Relaxed structures: Sc2Ni8ZnAu

In Sc2Ni8ZnAu, every Sc atom was replaced by Mg or Lu. Each began in the structure of Sc2Ni8ZnAu, and the atoms and the lattice relaxed within its symmetry.

Sc2Ni8ZnAu (P-4m2), relaxed in r2SCAN (VASP):
{"group": "P-4m2", "cell": {"a": 4.756, "c": 6.732}, "sites": [["Au", "1a", 0, 0, 0], ["Ni", "4j", 0, 0.2539, 0.6219], ["Ni", "4k", 0.2517, 0.5, 0.8702], ["Sc", "2g", 0, 0.5, 0.2472], ["Zn", "1c", 0.5, 0.5, 0.5]]}

Sc2Ni8ZnAu (P-4m2), relaxed in PBEsol (VASP):
{"group": "P-4m2", "cell": {"a": 4.733, "c": 6.695}, "sites": [["Au", "1a", 0, 0, 0], ["Ni", "4j", 0, 0.2534, 0.6223], ["Ni", "4k", 0.2515, 0.5, 0.8709], ["Sc", "2g", 0, 0.5, 0.2473], ["Zn", "1c", 0.5, 0.5, 0.5]]}

Sc2Ni8ZnAu (P-4m2), relaxed in N12 (VASP):
{"group": "P-4m2", "cell": {"a": 4.74, "c": 6.708}, "sites": [["Au", "1a", 0, 0, 0], ["Ni", "4j", 0, 0.2536, 0.6219], ["Ni", "4k", 0.2519, 0.5, 0.8704], ["Sc", "2g", 0, 0.5, 0.2471], ["Zn", "1c", 0.5, 0.5, 0.5]]}

Mg2Ni8ZnAu (P-4m2), relaxed in PBEsol (VASP):
{"group": "P-4m2", "cell": {"a": 4.71, "c": 6.656}, "sites": [["Au", "1a", 0, 0, 0], ["Mg", "2g", 0, 0.5, 0.2467], ["Ni", "4j", 0, 0.2529, 0.6218], ["Ni", "4k", 0.2525, 0.5, 0.871], ["Zn", "1c", 0.5, 0.5, 0.5]]}

Mg2Ni8ZnAu (P-4m2), relaxed in N12 (VASP):
{"group": "P-4m2", "cell": {"a": 4.711, "c": 6.667}, "sites": [["Au", "1a", 0, 0, 0], ["Mg", "2g", 0, 0.5, 0.2469], ["Ni", "4j", 0, 0.2533, 0.6216], ["Ni", "4k", 0.2524, 0.5, 0.8708], ["Zn", "1c", 0.5, 0.5, 0.5]]}

Lu2Ni8ZnAu (P-4m2), relaxed in PBEsol (VASP):
{"group": "P-4m2", "cell": {"a": 4.797, "c": 6.786}, "sites": [["Au", "1a", 0, 0, 0], ["Lu", "2g", 0, 0.5, 0.2478], ["Ni", "4j", 0, 0.2539, 0.6227], ["Ni", "4k", 0.2509, 0.5, 0.8707], ["Zn", "1c", 0.5, 0.5, 0.5]]}

Lu2Ni8ZnAu (P-4m2), relaxed in N12 (VASP):
{"group": "P-4m2", "cell": {"a": 4.818, "c": 6.816}, "sites": [["Au", "1a", 0, 0, 0], ["Lu", "2g", 0, 0.5, 0.2473], ["Ni", "4j", 0, 0.2543, 0.622], ["Ni", "4k", 0.2515, 0.5, 0.8698], ["Zn", "1c", 0.5, 0.5, 0.5]]}

Lu2Ni8ZnAu (P-4m2), held on the lattice of Sc2Ni8ZnAu, relaxed in r2SCAN (VASP):
{"group": "P-4m2", "cell": {"a": 4.756, "c": 6.732}, "sites": [["Au", "1a", 0, 0, 0], ["Lu", "2g", 0, 0.5, 0.2483], ["Ni", "4j", 0, 0.2545, 0.6223], ["Ni", "4k", 0.251, 0.5, 0.8701], ["Zn", "1c", 0.5, 0.5, 0.5]]}

Lu2Ni8ZnAu (P-4m2), held on the lattice of Sc2Ni8ZnAu, relaxed in PBEsol (VASP):
{"group": "P-4m2", "cell": {"a": 4.733, "c": 6.695}, "sites": [["Au", "1a", 0, 0, 0], ["Lu", "2g", 0, 0.5, 0.2486], ["Ni", "4j", 0, 0.2539, 0.6227], ["Ni", "4k", 0.2509, 0.5, 0.8707], ["Zn", "1c", 0.5, 0.5, 0.5]]}

Lu2Ni8ZnAu (P-4m2), held on the lattice of Sc2Ni8ZnAu, relaxed in N12 (VASP):
{"group": "P-4m2", "cell": {"a": 4.74, "c": 6.708}, "sites": [["Au", "1a", 0, 0, 0], ["Lu", "2g", 0, 0.5, 0.2482], ["Ni", "4j", 0, 0.2543, 0.622], ["Ni", "4k", 0.2515, 0.5, 0.8699], ["Zn", "1c", 0.5, 0.5, 0.5]]}
